NaGaS2 (I-42d)

This crystal was built from NaBiS2 (Fdd2) by replacing Bi by Ga.

We optimised the atoms and lattice with plane-wave PBEsol in VASP, keeping the symmetry. For comparison we relaxed it with the machine-learned potential PET-MAD-S 1.6.

Computing times, on virtual CPUs of a shared server
Method | k-points | One run
PBEsol (VASP) | 8×8×8 | 2.5 min on 2 CPUs
PET-MAD-S 1.6 | n/a | under 1 s on 1 CPU
One run is the wall time to compute the 8-atom cell from scratch, at fixed geometry with those k-points, plus any analysis of its bands, orbitals and charges, which differs between methods.

The cell's proportions changed by 46% as it relaxed. The formation energy's elemental references include the S8 molecule.

The crystal is tetragonal (I-42d). Its primitive cell in POSCAR format:
NaGaS2
1.0
0 4.4786 4.473
4.4786 0 4.473
4.4786 4.4786 0
Na S Ga
2 4 2
Direct
0.4393 0.4393 0.0607
0.1893 0.1893 0.8107
0.0022 0.6264 0.4357
0.6264 0.0022 0.9357
0.3143 0.8143 0.6236
0.8143 0.3143 0.2478
0.6893 0.6893 0.3107
0.9393 0.9393 0.5607

Na has 4 S at 2.77 Å; Ga has 4 S at 2.27 Å.

Band gap (eV): PBEsol gives 2.61
Formation energy (eV/atom): PBEsol gives −0.964, PET-MAD-S 1.6 gives −1.161
Volume per atom (Å³): PBEsol gives 22.43, PET-MAD-S 1.6 gives 22.77
Bulk modulus (GPa): PET-MAD-S 1.6 gives 36

In PBEsol the gap is direct; the valence edge is mainly S p; the conduction edge is mainly S s and Ga s.

At 0 K, PET-MAD-S 1.6 finds a vibration that is very soft or unstable.